Relaxed structures: Hf3ZrS7Se

In Hf3ZrS7Se, one Hf atom in 6 (site 2 of 3) was replaced by V, Nb or Pt. All runs used one cell of 24 atoms, in which the atoms and the lattice relaxed.

V substituting for Hf (site 2 of 3) in Hf3ZrS7Se (Pm), 1 in 6, spin-polarized, relaxed in r2SCAN+D3(BJ):
24
Lattice="6.2727 -3.6243 -0.0044 -6.2727 -3.6243 0.0044 0.008 3.6243 -11.7444" pbc="T T T"
S -4.183 0 -10.334
S 2.085 0 -10.348
Se -1.022 -1.807 -10.167
Se -1.022 1.807 -10.167
S -2.095 -3.624 -7.281
S -5.265 -1.881 -7.233
S 1.008 -1.743 -7.237
S -2.014 0 -7.237
Hf 0 -3.624 -5.851
V 0.002 0 -5.862
Hf -3.135 -1.814 -5.843
Hf 3.137 -1.811 -5.847
S 5.272 -1.884 -4.474
S -1 -1.741 -4.469
S 2.011 0 -4.46
S 2.091 -3.624 -4.415
S 1.021 -5.441 -1.498
S -2.068 -3.624 -1.499
S 4.21 -3.624 -1.492
S 1.021 -1.808 -1.498
Hf 0.019 -3.624 -0.073
Zr 3.13 -1.813 -0.054
Hf 0.02 0 -0.057
Zr -3.142 -1.812 -0.049

V substituting for Hf (site 2 of 3) in Hf3ZrS7Se (Pm), 1 in 6, spin-polarized, relaxed in rVV10:
24
Lattice="6.3316 -3.658 -0.0029 -6.3316 -3.658 0.0029 0.0052 3.658 -11.7435" pbc="T T T"
S -4.223 0 -10.314
S 2.102 0 -10.33
Se -1.036 -1.821 -10.137
Se -1.036 1.821 -10.137
S -2.118 -3.658 -7.301
S -5.318 -1.905 -7.258
S 1.014 -1.753 -7.261
S -2.026 0 -7.252
V -0.006 0 -5.877
Hf -0.003 -3.658 -5.849
Hf -3.167 -1.834 -5.836
Hf 3.164 -1.824 -5.839
S 5.325 -1.909 -4.451
S 2.108 -3.658 -4.393
S -1.007 -1.749 -4.448
S 2.018 0 -4.442
S 1.035 -5.494 -1.519
S -2.092 -3.658 -1.521
S 4.248 -3.658 -1.509
S 1.035 -1.822 -1.519
Hf 0.02 -3.658 -0.086
Zr 3.163 -1.83 -0.05
Hf 0.021 0 -0.059
Zr -3.169 -1.828 -0.047

V substituting for Hf (site 2 of 3) in Hf3ZrS7Se (Pm), 1 in 6, spin-polarized, relaxed in r2SCAN+rVV10:
24
Lattice="6.276 -3.6255 -0.0041 -6.276 -3.6255 0.0041 0.0072 3.6255 -11.7705" pbc="T T T"
S -4.187 0 -10.357
S 2.085 0 -10.371
Se -1.024 -1.807 -10.19
Se -1.024 1.807 -10.19
S -2.096 -3.625 -7.297
S 1.009 -1.744 -7.253
S -2.015 0 -7.253
S -5.267 -1.882 -7.249
Hf 0 -3.625 -5.865
Hf -3.138 -1.815 -5.856
Hf 3.138 -1.811 -5.86
V -0.001 0 -5.876
S 5.275 -1.884 -4.485
S -1.001 -1.742 -4.481
S 2.012 0 -4.471
S 2.092 -3.625 -4.427
S 1.022 -5.443 -1.499
S -2.068 -3.625 -1.501
S 4.212 -3.625 -1.493
S 1.022 -1.808 -1.499
Hf 0.019 -3.625 -0.072
Zr 3.132 -1.813 -0.053
Hf 0.019 0 -0.057
Zr -3.144 -1.812 -0.049

Nb substituting for Hf (site 2 of 3) in Hf3ZrS7Se (Pm), 1 in 6, spin-polarized, relaxed in r2SCAN+D3(BJ):
24
Lattice="6.2866 -3.6317 0.0015 -6.2866 -3.6317 -0.0015 -0.0029 3.6317 -11.8164" pbc="T T T"
S -4.209 0 -10.418
S 2.076 0 -10.42
Se -1.04 -1.813 -10.245
Se -1.04 1.813 -10.245
S -2.101 -3.632 -7.318
S -5.252 -1.844 -7.317
S 1.034 -1.788 -7.315
S -2.068 0 -7.31
Hf -0.001 -3.632 -5.889
Hf -3.145 -1.816 -5.882
Hf 3.142 -1.815 -5.88
Nb -0.001 0 -5.89
S -1.031 -1.788 -4.462
S 5.256 -1.844 -4.46
S 2.06 0 -4.456
S 2.092 -3.632 -4.449
S 1.022 -5.45 -1.495
S -2.074 -3.632 -1.495
S 4.215 -3.632 -1.489
S 1.022 -1.814 -1.495
Hf 0.015 -3.632 -0.069
Zr -3.152 -1.816 -0.052
Zr 3.135 -1.816 -0.051
Hf 0.015 0 -0.062

Nb substituting for Hf (site 2 of 3) in Hf3ZrS7Se (Pm), 1 in 6, spin-polarized, relaxed in rVV10:
24
Lattice="6.3507 -3.669 0.0011 -6.3507 -3.669 -0.0011 -0.0022 3.669 -11.7971" pbc="T T T"
S -4.25 0 -10.381
S 2.098 0 -10.384
Se -1.052 -1.831 -10.196
Se -1.052 1.831 -10.196
S -2.123 -3.669 -7.327
S -5.306 -1.864 -7.328
S 1.045 -1.805 -7.327
S -2.088 0 -7.321
Hf 0 -3.669 -5.88
Hf -3.177 -1.835 -5.872
Hf 3.174 -1.834 -5.87
Nb -0.002 0 -5.882
S 2.113 -3.669 -4.42
S 5.311 -1.864 -4.431
S -1.04 -1.805 -4.432
S 2.079 0 -4.426
S 1.035 -5.506 -1.516
S -2.099 -3.669 -1.513
S 4.255 -3.669 -1.506
S 1.035 -1.832 -1.516
Hf 0.017 -3.669 -0.079
Zr -3.182 -1.834 -0.05
Hf 0.017 0 -0.069
Zr 3.169 -1.835 -0.049

Nb substituting for Hf (site 2 of 3) in Hf3ZrS7Se (Pm), 1 in 6, spin-polarized, relaxed in r2SCAN+rVV10:
24
Lattice="6.2899 -3.6335 0.0014 -6.2899 -3.6335 -0.0014 -0.0027 3.6335 -11.8418" pbc="T T T"
S -4.211 0 -10.44
S 2.077 0 -10.442
Se -1.04 -1.814 -10.267
Se -1.04 1.814 -10.267
S -2.102 -3.633 -7.333
S -5.255 -1.845 -7.333
S 1.035 -1.789 -7.331
S -2.069 0 -7.327
Hf 0 -3.633 -5.903
Hf -3.146 -1.817 -5.896
Hf 3.144 -1.816 -5.894
Nb -0.001 0 -5.905
S 2.093 -3.633 -4.461
S -1.031 -1.789 -4.473
S 5.259 -1.845 -4.472
S 2.061 0 -4.468
S 1.022 -5.452 -1.496
S -2.075 -3.633 -1.496
S 4.218 -3.633 -1.49
S 1.022 -1.815 -1.496
Hf 0.015 -3.633 -0.068
Zr -3.154 -1.816 -0.051
Hf 0.015 0 -0.06
Zr 3.136 -1.817 -0.05

Pt substituting for Hf (site 2 of 3) in Hf3ZrS7Se (Pm), 1 in 6, relaxed in r2SCAN+D3(BJ):
24
Lattice="6.2902 -3.6331 0.0059 -6.2902 -3.6331 -0.0059 -0.0107 3.6331 -11.7935" pbc="T T T"
S -4.221 0 -10.392
S 2.063 0 -10.406
Se -1.058 -1.81 -10.231
Se -1.058 1.81 -10.231
S -2.108 -3.633 -7.295
S -5.28 -1.892 -7.28
S 1.01 -1.741 -7.274
S -1.995 0 -7.245
Hf -0.006 -3.633 -5.876
Hf -3.158 -1.819 -5.868
Hf 3.132 -1.814 -5.862
Pt 0.018 0 -5.874
S 5.293 -1.904 -4.481
S -0.997 -1.729 -4.487
S 2.01 0 -4.456
S 2.084 -3.633 -4.44
S 1.018 -5.455 -1.493
S -2.081 -3.633 -1.517
S 4.215 -3.633 -1.485
S 1.018 -1.811 -1.493
Hf 0.011 -3.633 -0.078
Zr -3.159 -1.813 -0.061
Zr 3.131 -1.82 -0.055
Hf 0.009 0 -0.058

Pt substituting for Hf (site 2 of 3) in Hf3ZrS7Se (Pm), 1 in 6, relaxed in rVV10:
24
Lattice="6.3562 -3.6726 0.013 -6.3562 -3.6726 -0.013 -0.0241 3.6726 -11.7485" pbc="T T T"
S -4.283 0 -10.332
S 2.064 0 -10.345
Se -1.097 -1.826 -10.156
Se -1.097 1.826 -10.156
S -2.156 -3.673 -7.295
S -5.315 -1.878 -7.321
S 1.041 -1.795 -7.308
S -1.991 0 -7.197
Hf -0.031 -3.673 -5.863
Pt 0.07 0 -5.853
Hf -3.236 -1.85 -5.845
Hf 3.121 -1.823 -5.832
S 5.349 -1.931 -4.452
S -1.007 -1.742 -4.465
S 2.076 -3.673 -4.395
S 2.092 0 -4.353
S 1.023 -5.517 -1.508
S -2.111 -3.673 -1.542
S 4.252 -3.673 -1.496
S 1.023 -1.828 -1.508
Hf 0.006 -3.673 -0.085
Zr -3.197 -1.831 -0.066
Zr 3.159 -1.842 -0.053
Hf 0.004 0 -0.056

Pt substituting for Hf (site 2 of 3) in Hf3ZrS7Se (Pm), 1 in 6, relaxed in r2SCAN+rVV10:
24
Lattice="6.292 -3.6345 0.0079 -6.292 -3.6345 -0.0079 -0.0144 3.6345 -11.8134" pbc="T T T"
S -4.228 0 -10.409
S 2.057 0 -10.422
Se -1.065 -1.811 -10.247
Se -1.065 1.811 -10.247
S -2.117 -3.635 -7.308
S -5.279 -1.886 -7.304
S 1.013 -1.748 -7.296
S -1.981 0 -7.241
Hf -0.013 -3.635 -5.891
Hf -3.172 -1.824 -5.878
Hf 3.12 -1.811 -5.87
Pt 0.033 0 -5.884
S 5.297 -1.912 -4.496
S -0.995 -1.723 -4.504
S 2.075 -3.635 -4.448
S 2.024 0 -4.447
S 1.016 -5.457 -1.493
S -2.082 -3.635 -1.52
S 4.215 -3.635 -1.485
S 1.016 -1.812 -1.493
Hf 0.009 -3.635 -0.076
Zr -3.162 -1.813 -0.062
Zr 3.13 -1.821 -0.054
Hf 0.007 0 -0.056
